Relaxed structures: CdV2P4O14

In CdV2P4O14, every Cd atom was replaced by Zn, Hg or Pb. Each began in the structure of CdV2P4O14, and the atoms and the lattice relaxed within its symmetry.

CdV2P4O14 (P-1), spin-polarized, relaxed in PBE (VASP):
{"group": "P-1", "cell": {"a": 4.863, "b": 7.042, "c": 7.924, "alpha": 89.57, "beta": 86.88, "gamma": 73.87}, "sites": [["Cd", "1a", 0, 0, 0], ["O", "2i", 0.071, 0.2226, 0.3774], ["O", "2i", 0.123, 0.6724, 0.9096], ["O", "2i", 0.1754, 0.0817, 0.7276], ["O", "2i", 0.2121, 0.4316, 0.6641], ["O", "2i", 0.289, 0.4457, 0.2017], ["O", "2i", 0.3829, 0.8466, 0.4213], ["O", "2i", 0.4977, 0.2285, 0.8963], ["P", "2i", 0.0185, 0.3844, 0.2482], ["P", "2i", 0.3863, 0.2118, 0.7188], ["V", "1b", 0, 0, 0.5], ["V", "1e", 0.5, 0.5, 0]]}

CdV2P4O14 (P-1), spin-polarized, relaxed in PBEsol+U (SIESTA):
{"group": "P-1", "cell": {"a": 4.779, "b": 7.016, "c": 7.74, "alpha": 89.49, "beta": 88.13, "gamma": 73.04}, "sites": [["Cd", "1a", 0, 0, 0], ["O", "2i", 0.0872, 0.2166, 0.3767], ["O", "2i", 0.0973, 0.6671, 0.9221], ["O", "2i", 0.1755, 0.0762, 0.7307], ["O", "2i", 0.1992, 0.4327, 0.6627], ["O", "2i", 0.3209, 0.4428, 0.2136], ["O", "2i", 0.3893, 0.8408, 0.4271], ["O", "2i", 0.4927, 0.7765, 0.0974], ["P", "2i", 0.0403, 0.3835, 0.247], ["P", "2i", 0.3849, 0.2105, 0.7197], ["V", "1b", 0, 0, 0.5], ["V", "1e", 0.5, 0.5, 0]]}

ZnV2P4O14 (P-1), spin-polarized, unstable to distortion according to a learned potential, relaxed in PBEsol+U (SIESTA):
{"group": "P-1", "cell": {"a": 4.762, "b": 6.937, "c": 7.593, "alpha": 88.67, "beta": 87.91, "gamma": 72.68}, "sites": [["O", "2i", 0.056, 0.24, 0.3986], ["O", "2i", 0.0826, 0.6785, 0.9246], ["O", "2i", 0.1711, 0.0604, 0.7546], ["O", "2i", 0.2069, 0.4172, 0.6826], ["O", "2i", 0.3277, 0.4384, 0.2189], ["O", "2i", 0.3949, 0.864, 0.4148], ["O", "2i", 0.471, 0.7942, 0.0813], ["P", "2i", 0.038, 0.3867, 0.2469], ["P", "2i", 0.3884, 0.1917, 0.7391], ["V", "1b", 0, 0, 0.5], ["V", "1e", 0.5, 0.5, 0], ["Zn", "1a", 0, 0, 0]]}

HgV2P4O14 (P-1), spin-polarized, relaxed in PBE (VASP):
{"group": "P-1", "cell": {"a": 4.856, "b": 7.088, "c": 8.141, "alpha": 90.66, "beta": 93.75, "gamma": 103.58}, "sites": [["Hg", "1a", 0, 0, 0], ["O", "2i", 0.0855, 0.7941, 0.6467], ["O", "2i", 0.1904, 0.9021, 0.3198], ["O", "2i", 0.1956, 0.3408, 0.1105], ["O", "2i", 0.2179, 0.5505, 0.3653], ["O", "2i", 0.2361, 0.5382, 0.8205], ["O", "2i", 0.3492, 0.1803, 0.5757], ["O", "2i", 0.4506, 0.7354, 0.125], ["P", "2i", 0.0103, 0.382, 0.2503], ["P", "2i", 0.3871, 0.7626, 0.3054], ["V", "1b", 0, 0, 0.5], ["V", "1e", 0.5, 0.5, 0]]}

HgV2P4O14 (P-1), spin-polarized, relaxed in PBEsol+U (SIESTA) (doubtful):
{"group": "P-1", "cell": {"a": 4.798, "b": 6.998, "c": 7.849, "alpha": 91.79, "beta": 91.91, "gamma": 107.85}, "sites": [["Hg", "1a", 0, 0, 0], ["O", "2i", 0.0941, 0.3267, 0.0685], ["O", "2i", 0.1272, 0.8236, 0.6592], ["O", "2i", 0.1727, 0.8987, 0.2963], ["O", "2i", 0.1879, 0.5393, 0.3469], ["O", "2i", 0.3246, 0.5689, 0.7949], ["O", "2i", 0.3852, 0.1898, 0.556], ["O", "2i", 0.4951, 0.7577, 0.1176], ["P", "2i", 0.0552, 0.6363, 0.7601], ["P", "2i", 0.3802, 0.7665, 0.3005], ["V", "1b", 0, 0, 0.5], ["V", "1e", 0.5, 0.5, 0]]}

PbV2P4O14 (P-1), spin-polarized, relaxed in PBE (VASP):
{"group": "P-1", "cell": {"a": 4.877, "b": 7.163, "c": 8.059, "alpha": 89.18, "beta": 86.8, "gamma": 74.53}, "sites": [["O", "2i", 0.0777, 0.213, 0.3619], ["O", "2i", 0.1434, 0.652, 0.9029], ["O", "2i", 0.1807, 0.0912, 0.707], ["O", "2i", 0.2111, 0.4382, 0.6491], ["O", "2i", 0.2761, 0.4548, 0.1998], ["O", "2i", 0.3719, 0.8337, 0.4237], ["O", "2i", 0.4747, 0.2382, 0.8871], ["P", "2i", 0.012, 0.3891, 0.2511], ["P", "2i", 0.3855, 0.223, 0.7065], ["Pb", "1a", 0, 0, 0], ["V", "1b", 0, 0, 0.5], ["V", "1e", 0.5, 0.5, 0]]}

PbV2P4O14 (P-1), spin-polarized, relaxed in PBEsol+U (SIESTA):
{"group": "P-1", "cell": {"a": 4.793, "b": 7.174, "c": 7.823, "alpha": 90.43, "beta": 92.27, "gamma": 106.96}, "sites": [["O", "2i", 0.1048, 0.8124, 0.6612], ["O", "2i", 0.1088, 0.3554, 0.0748], ["O", "2i", 0.1699, 0.8967, 0.2985], ["O", "2i", 0.1934, 0.5474, 0.3565], ["O", "2i", 0.3174, 0.5579, 0.787], ["O", "2i", 0.382, 0.1822, 0.5574], ["O", "2i", 0.484, 0.7585, 0.1161], ["P", "2i", 0.0421, 0.6214, 0.7552], ["P", "2i", 0.3792, 0.766, 0.3018], ["Pb", "1a", 0, 0, 0], ["V", "1b", 0, 0, 0.5], ["V", "1e", 0.5, 0.5, 0]]}

PbV2P4O14 (P-1), held on the lattice of CdV2P4O14, spin-polarized, relaxed in PBE (VASP):
{"group": "P-1", "cell": {"a": 4.863, "b": 7.042, "c": 7.924, "alpha": 89.57, "beta": 86.88, "gamma": 73.87}, "sites": [["O", "2i", 0.1046, 0.1971, 0.3474], ["O", "2i", 0.1265, 0.6468, 0.9115], ["O", "2i", 0.1857, 0.0904, 0.6994], ["O", "2i", 0.1999, 0.4445, 0.6452], ["O", "2i", 0.2923, 0.4562, 0.2061], ["O", "2i", 0.3686, 0.8181, 0.4312], ["O", "2i", 0.4749, 0.2365, 0.8852], ["P", "2i", 0.0288, 0.3853, 0.2481], ["P", "2i", 0.3862, 0.2272, 0.7008], ["Pb", "1a", 0, 0, 0], ["V", "1b", 0, 0, 0.5], ["V", "1e", 0.5, 0.5, 0]]}

PbV2P4O14 (P-1), held on the lattice of CdV2P4O14, spin-polarized, relaxed in PBEsol+U (SIESTA):
{"group": "P-1", "cell": {"a": 4.778, "b": 7.017, "c": 7.74, "alpha": 89.47, "beta": 88.16, "gamma": 72.99}, "sites": [["O", "2i", 0.1038, 0.6424, 0.9242], ["O", "2i", 0.127, 0.1818, 0.3393], ["O", "2i", 0.1858, 0.093, 0.6996], ["O", "2i", 0.188, 0.454, 0.6411], ["O", "2i", 0.3221, 0.45, 0.2175], ["O", "2i", 0.373, 0.8062, 0.4409], ["O", "2i", 0.4836, 0.2371, 0.8881], ["P", "2i", 0.0502, 0.3801, 0.2463], ["P", "2i", 0.3856, 0.2329, 0.6979], ["Pb", "1a", 0, 0, 0], ["V", "1b", 0, 0, 0.5], ["V", "1e", 0.5, 0.5, 0]]}
